Relaxed structures: ZrRuIr2

In ZrRuIr2, a fraction x of the Ir atoms was replaced by Rh. Every composition used one cell of 8 atoms with 4 of these sites, and the atoms and the lattice relaxed.

Zr2Ru2Ir3Rh (Fmmm), relaxed in PBEsol (GPAW):
{"group": "Fmmm", "cell": {"a": 7.819, "b": 7.821, "c": 7.878}, "sites": [["Ir", "4b", 0, 0, 0.5], ["Ir", "8d", 0.25, 0, 0.25], ["Rh", "4a", 0, 0, 0], ["Ru", "8c", 0, 0.25, 0.25], ["Zr", "8e", 0.25, 0.25, 0]]}

ZrRuIrRh (Pmmm), relaxed in r2SCAN (VASP):
{"group": "Pmmm", "cell": {"a": 3.922, "b": 3.926, "c": 3.985}, "sites": [["Ir", "1d", 0.5, 0, 0.5], ["Rh", "1f", 0.5, 0.5, 0], ["Ru", "1g", 0, 0.5, 0.5], ["Zr", "1a", 0, 0, 0]]}

ZrRuIrRh (Pmmm), relaxed in PBEsol (GPAW):
{"group": "Pmmm", "cell": {"a": 3.896, "b": 3.898, "c": 3.956}, "sites": [["Ir", "1g", 0, 0.5, 0.5], ["Rh", "1f", 0.5, 0.5, 0], ["Ru", "1d", 0.5, 0, 0.5], ["Zr", "1a", 0, 0, 0]]}

Zr2Ru2IrRh3 (Fmmm), relaxed in PBEsol (GPAW):
{"group": "Fmmm", "cell": {"a": 7.786, "b": 7.812, "c": 7.883}, "sites": [["Ir", "4a", 0, 0, 0], ["Rh", "4b", 0, 0, 0.5], ["Rh", "8c", 0, 0.25, 0.25], ["Ru", "8e", 0.25, 0.25, 0], ["Zr", "8d", 0.25, 0, 0.25]]}

ZrRuRh2 (P4/mmm), relaxed in r2SCAN (VASP):
{"group": "P4/mmm", "cell": {"a": 3.94, "c": 3.923}, "sites": [["Rh", "2e", 0, 0.5, 0.5], ["Ru", "1c", 0.5, 0.5, 0], ["Zr", "1a", 0, 0, 0]]}

ZrRuRh2 (P4/mmm), relaxed in PBEsol (GPAW):
{"group": "P4/mmm", "cell": {"a": 3.919, "c": 3.893}, "sites": [["Rh", "2e", 0, 0.5, 0.5], ["Ru", "1c", 0.5, 0.5, 0], ["Zr", "1a", 0, 0, 0]]}
